Computed properties of HfZrMo2Si2 (Pmn21)

HfZrMo2Si2 was modelled from HfMoSi (Pnma) by replacing 50% of the Hf by Zr in an ordered pattern.

Our DFT code relaxed the cell in r2SCAN, with our DFT code's soft PAW datasets, plane waves to 500 eV, Gaussian smearing of 0.1 eV. That geometry also served for the hybrid HSE06 (our DFT code). A copy was also relaxed with PBEsol (our DFT code) and the machine-learned potential SevenNet-l3i5.

Computing times, on virtual CPUs of a shared AMD EPYC server
Method | k-points | One run
r2SCAN (our DFT code) | 5×9×4 | 2.2 min on 1 CPU
r2SCAN (VASP) | 5×9×4 | not given
PBEsol (our DFT code) | 5×9×4 | 80 s on 1 CPU
SCAN+rVV10 (VASP) | 5×9×4 | not given
r2SCAN+SOC (our DFT code) | 5×9×4 | 2.7 min on 2 CPUs
HSE06 (our DFT code) | 5×9×4 | 86 s on 8 CPUs
SevenNet-l3i5 | n/a | under 1 s on 1 CPU
One run is the wall time to compute the 12-atom cell from scratch, at fixed geometry with those k-points, plus any analysis of its bands, orbitals and charges, which differs between methods.

HSE06 tends to make a metal's bands too wide and its moments too large, so a GGA is often nearer to measurement. The density of states is a broadened average over interpolated bands, and can be 20% or more from the value at the Fermi level itself. The k-mesh alone can make changes of about 3% in the density of states, so its trend here is hardly resolved.

Formation energy (eV/atom): r2SCAN gives −0.752, PBEsol gives −0.762, SevenNet-l3i5 gives −0.737
Volume per atom (Å³): r2SCAN gives 16.65, PBEsol gives 16.34, SevenNet-l3i5 gives 16.85
Bulk modulus (GPa): SevenNet-l3i5 gives 160
Density of states within 0.4 eV of E_F (states/eV per atom): r2SCAN gives 0.42, HSE06 gives 0.34, PBEsol gives 0.46

It has no band gap in r2SCAN. It has none in HSE06 either.

At 0 K, SevenNet-l3i5 finds no imaginary vibration in a supercell of 48 atoms.

The crystal is orthorhombic (Pmn21). Its primitive cell in extended XYZ format, in Å:
12
Lattice="6.9598 0 0 0 3.5031 0 0 0 8.196" pbc="T T T"
Si 5.256 0.876 2.976
Si 1.688 2.627 5.223
Si 5.184 2.627 7.074
Si 1.792 0.876 1.125
Mo 4.396 0.876 0.505
Mo 2.555 2.627 7.692
Mo 6.044 2.627 4.603
Mo 0.924 0.876 3.594
Zr 3.781 0.876 5.47
Zr 6.658 2.627 1.372
Hf 3.171 2.627 2.722
Hf 0.309 0.876 6.82